Hexagonal KLuO2 from first principles

KLuO2 was modelled from KScO2 (P63/mmc) by replacing Sc by Y, then replacing Y by Lu.

How was it computed?
The geometry is from r2SCAN (our DFT code, 500 eV cutoff) under symmetry constraints. Values from the hybrid HSE06 (our DFT code) and PBEsol (VASP) follow a separate relaxation.

Computing times, on virtual CPUs of a shared AMD EPYC server
Method | k-points | One run
r2SCAN (our DFT code) | 8×8×2 | 27 s on 1 CPU
PBEsol (VASP) | 8×8×2 | not given
r2SCAN+D3(BJ)-ATM (our DFT code) | 8×8×2 | 9.8 s on 1 CPU
HSE06 (our DFT code) | 6×6×2 | 56 s on 1 CPU
PBE0 (our DFT code) | 6×6×2 | 58 s on 1 CPU
One run is the wall time to compute the 8-atom cell from scratch, at fixed geometry with those k-points, plus any analysis of its bands, orbitals and charges, which differs between methods. Semilocal runs correct the energies, forces and stresses of HSE06 (our DFT code) and PBE0 (our DFT code) for a coarse k-mesh, and a single run's time leaves them out.

The HSE06 k-mesh is coarse, which can put its gap about 0.05 eV off.

What does the calculation predict?
Band gap (eV): r2SCAN gives 4.26, HSE06 gives 5.33, PBEsol gives 3.62
Formation energy (eV/atom): r2SCAN gives −3.020, HSE06 gives −2.830, PBEsol gives −2.837
Volume per atom (Å³): r2SCAN gives 15.19, HSE06 gives 15.37, PBEsol gives 15.05
Mean static permittivity: r2SCAN gives 13.0, PBEsol gives 14.0
Bulk modulus (GPa): HSE06 gives 92, PBEsol gives 93
Harmonic-mean electron mass (m_e): r2SCAN gives 0.423, HSE06 gives 0.410

In r2SCAN the gap is direct; the valence edge is mainly O p and Lu f; the conduction edge is mainly K s and O s. LDA in our DFT code disagrees on the harmonic-mean electron mass, giving 0.647 m_e.

What is known of its stability?
At 0 K, r2SCAN finds no imaginary vibration at the zone centre.

Where are the atoms?
The crystal is hexagonal (P63/mmc). Its primitive cell in POSCAR format:
KLuO2
1.0
3.3674 0 0
-1.6837 2.9162 0
0 0 12.3781
O K Lu
4 2 2
Direct
0.3333 0.6667 0.5921
0.6667 0.3333 0.4079
0.6667 0.3333 0.0921
0.3333 0.6667 0.9079
0.3333 0.6667 0.25
0.6667 0.3333 0.75
0 0 0
0 0 0.5

K has 6 O at 2.76 Å; Lu has 6 O at 2.25 Å.